SnSi4C2Ge3 (R3m)

The starting structure is that of SiGe (F-43m), with 2/5 of the Ge replaced by C and 1/5 of the Si replaced by Sn in one ordered arrangement.

The geometry is from rev-vdW-DF2 (VASP, 520 eV cutoff) under symmetry constraints.

Computing times, on virtual CPUs of a shared server
Method | k-points | One run
rev-vdW-DF2 (VASP) | 11×11×11 | 2.9 min on 12 CPUs
r2SCAN (VASP) | 11×11×11 | 8.9 min on 8 CPUs
One run is the wall time to compute the 10-atom cell from scratch, at fixed geometry with those k-points, plus any analysis of its bands, orbitals and charges, which differs between methods.

A machine-learned potential finds that this structure, once disturbed, distorts and gains at least 69 meV per atom. The density of states is a broadened average over interpolated bands, and can be 20% or more from the value at the Fermi level itself. The formation energy's elemental references include diamond-cubic C.

Formation energy (eV/atom): rev-vdW-DF2 gives 0.321
Volume per atom (Å³): rev-vdW-DF2 gives 17.26
Density of states at E_F (states/eV per atom): rev-vdW-DF2 gives 0.25

It has no band gap in rev-vdW-DF2. The tight-binding model GFN1-xTB has no result, as it relaxes the crystal to another structure.

In rev-vdW-DF2 it is unstable against its elements.

The crystal is trigonal (R3m). Its primitive cell in POSCAR format:
SnSi4C2Ge3
1.0
-3.2955 0 0
1.6478 -2.854 0
1.6478 0.9513 18.356
C Si Ge Sn
2 4 3 1
Direct
0.534 0.267 0.8009
0.0891 0.0446 0.1337
0.0199 0.01 0.0299
0.2157 0.6079 0.8236
0.5801 0.7901 0.3702
0.7766 0.3883 0.1649
0.3059 0.653 0.9589
0.6684 0.8342 0.5027
0.8639 0.4319 0.2958
0.4463 0.2231 0.6694